Relaxed structures: Ti2Nb4Ni9

The Nb and Ti atoms of Ti2Nb4Ni9 were arranged in different patterns on the sites that they share. All patterns used one cell of 15 atoms with 6 of these sites, and the atoms and the lattice relaxed.

Ti2Nb4Ni9 (C2/m), relaxed in PBEsol:
{"group": "C2/m", "cell": {"a": 8.322, "b": 11.054, "c": 5.912, "beta": 134.58}, "sites": [["Nb", "8j", 0.0796, 0.3342, 0.8621], ["Ni", "2d", 0, 0.5, 0.5], ["Ni", "4h", 0, 0.1638, 0.5], ["Ni", "4i", 0.2012, 0.5, 0.3045], ["Ni", "8j", 0.1958, 0.1655, 0.2948], ["Ti", "4i", 0.0726, 0, 0.8519]]}

Ti2Nb4Ni9 (P-1), relaxed in PBEsol:
{"group": "P-1", "cell": {"a": 5.912, "b": 5.942, "c": 6.917, "alpha": 115.23, "beta": 115.15, "gamma": 90.32}, "sites": [["Nb", "2i", 0.1183, 0.2543, 0.6645], ["Nb", "2i", 0.2163, 0.0788, 0.9978], ["Ni", "1c", 0, 0.5, 0], ["Ni", "2i", 0.0713, 0.3663, 0.3346], ["Ni", "2i", 0.2727, 0.9687, 0.3337], ["Ni", "2i", 0.3369, 0.8278, 0.664], ["Ni", "2i", 0.4007, 0.6956, 0.999], ["Ti", "2i", 0.443, 0.5918, 0.3339]]}
